Relaxed structures: Co2AlGe2

One point defect at a time was put into Co2AlGe2: Al vacancy; Co vacancy; N interstitial. The perfect cell has 30 atoms. Its lattice was held, and the atoms relaxed.

Co2AlGe2 (P-3m1), relaxed in PBEsol (Quantum ESPRESSO):
{"group": "P-3m1", "cell": {"a": 4.022, "c": 4.712}, "sites": [["Al", "1a", 0, 0, 0], ["Co", "2d", "1/3", "2/3", 0.1551], ["Ge", "2d", "1/3", "2/3", 0.6553]]}

A neutral Al vacancy in Co2AlGe2 (P-3m1), 30-atom cell, relaxed in PBEsol (Quantum ESPRESSO):
{"group": "P-31m", "cell": {"a": 6.965, "c": 9.424}, "sites": [["Al", "1b", 0, 0, 0.5], ["Al", "2c", "1/3", "2/3", 0], ["Al", "2d", "1/3", "2/3", 0.5], ["Co", "6k", 0, 0.329, 0.0799], ["Co", "6k", 0, 0.3314, 0.5783], ["Ge", "6k", 0, 0.3277, 0.8312], ["Ge", "6k", 0, 0.3383, 0.3274]]}

A neutral Co vacancy in Co2AlGe2 (P-3m1), 30-atom cell, relaxed in PBEsol (Quantum ESPRESSO):
{"group": "P31m", "cell": {"a": 6.965, "c": 9.424}, "sites": [["Al", "3c", 0, 0.3255, 0.0041], ["Al", "3c", 0, 0.3332, 0.499], ["Co", "1a", 0, 0, 0.4212], ["Co", "2b", "1/3", "2/3", 0.4222], ["Co", "2b", "1/3", "2/3", 0.9232], ["Co", "3c", 0, 0.6662, 0.0751], ["Co", "3c", 0, 0.6673, 0.5793], ["Ge", "1a", 0, 0, 0.1608], ["Ge", "1a", 0, 0, 0.6779], ["Ge", "2b", "1/3", "2/3", 0.1733], ["Ge", "2b", "1/3", "2/3", 0.671], ["Ge", "3c", 0, 0.6588, 0.828], ["Ge", "3c", 0, 0.6711, 0.3274]]}

A neutral N interstitial in Co2AlGe2 (P-3m1), 30-atom cell, relaxed in PBEsol (Quantum ESPRESSO):
31
Lattice="0 6.9655 0 -6.0323 3.4827 0 0 0 9.424" pbc="T T T"
Co -2.022 5.817 0.606
Co -0.044 2.324 0.715
Co -4.053 9.281 0.711
Ge -4.243 4.557 1.559
Ge -5.999 8.106 1.551
Ge -2.05 8.098 1.573
Ge -2.18 5.495 2.81
Ge -3.946 2.341 3.074
Ge -6.021 5.878 3.078
N -0.993 6.471 3.823
Co -3.962 4.693 3.95
Co -0.009 4.739 3.942
Co -1.959 1.178 3.963
Al -3.995 7.011 4.629
Al -1.971 3.509 4.707
Al -5.831 3.618 5.026
Co -3.934 2.346 5.417
Co -5.973 5.902 5.42
Co -1.925 5.887 5.417
Ge -1.977 1.252 6.335
Ge -3.88 4.765 6.325
Ge -5.931 8.142 6.323
Ge -1.951 5.845 7.744
Ge -4.005 2.356 7.779
Ge -6.024 5.828 7.782
Co -4.046 4.644 8.65
Co -6.029 8.127 8.643
Co -2.02 1.19 8.652
Al -0.027 6.966 9.342
Al -2.033 3.497 9.4
Al -4.029 6.96 9.372
